Relaxed structures: MgZn3S4

Biaxial strain was applied to MgZn3S4 in the (0001) plane. Positive strain is tensile. The atoms and the rest of the lattice relaxed, so that the only stress is the imposed one.

MgZn3S4 (P3m1), -1.5% biaxial strain in the (0001) plane, relaxed in PBEsol:
{"group": "P3m1", "cell": {"a": 3.774, "c": 12.72}, "sites": [["Mg", "1a", 0, 0, 0.752], ["S", "1a", 0, 0, 0.9446], ["S", "1b", "1/3", "2/3", 0.1892], ["S", "1b", "1/3", "2/3", 0.6769], ["S", "1c", "2/3", "1/3", 0.4334], ["Zn", "1b", "1/3", "2/3", 0.0074], ["Zn", "1b", "1/3", "2/3", 0.4953], ["Zn", "1c", "2/3", "1/3", 0.2512]]}

MgZn3S4 (P3m1), -0.75% biaxial strain in the (0001) plane, relaxed in PBEsol:
{"group": "P3m1", "cell": {"a": 3.803, "c": 12.655}, "sites": [["Mg", "1a", 0, 0, 0.7514], ["S", "1a", 0, 0, 0.9451], ["S", "1b", "1/3", "2/3", 0.1897], ["S", "1b", "1/3", "2/3", 0.6777], ["S", "1c", "2/3", "1/3", 0.434], ["Zn", "1b", "1/3", "2/3", 0.0067], ["Zn", "1b", "1/3", "2/3", 0.4948], ["Zn", "1c", "2/3", "1/3", 0.2506]]}

MgZn3S4 (P3m1), +0.75% biaxial strain in the (0001) plane, relaxed in PBEsol:
{"group": "P3m1", "cell": {"a": 3.86, "c": 12.528}, "sites": [["Mg", "1a", 0, 0, 0.7501], ["S", "1a", 0, 0, 0.9461], ["S", "1b", "1/3", "2/3", 0.1906], ["S", "1b", "1/3", "2/3", 0.6791], ["S", "1c", "2/3", "1/3", 0.4353], ["Zn", "1b", "1/3", "2/3", 0.0054], ["Zn", "1b", "1/3", "2/3", 0.4939], ["Zn", "1c", "2/3", "1/3", 0.2494]]}

MgZn3S4 (P3m1), +1.5% biaxial strain in the (0001) plane, relaxed in PBEsol:
{"group": "P3m1", "cell": {"a": 3.889, "c": 12.466}, "sites": [["Mg", "1a", 0, 0, 0.7495], ["S", "1a", 0, 0, 0.9465], ["S", "1b", "1/3", "2/3", 0.1911], ["S", "1b", "1/3", "2/3", 0.6799], ["S", "1c", "2/3", "1/3", 0.4359], ["Zn", "1b", "1/3", "2/3", 0.0047], ["Zn", "1b", "1/3", "2/3", 0.4935], ["Zn", "1c", "2/3", "1/3", 0.2489]]}

MgZn3S4 (P3m1), +1.5% biaxial strain in the (0001) plane, other dimensions held, relaxed in PBEsol:
{"group": "P3m1", "cell": {"a": 3.889, "c": 12.592}, "sites": [["Mg", "1a", 0, 0, 0.7498], ["S", "1a", 0, 0, 0.9462], ["S", "1b", "1/3", "2/3", 0.1908], ["S", "1b", "1/3", "2/3", 0.6792], ["S", "1c", "2/3", "1/3", 0.4353], ["Zn", "1b", "1/3", "2/3", 0.0054], ["Zn", "1b", "1/3", "2/3", 0.4939], ["Zn", "1c", "2/3", "1/3", 0.2495]]}
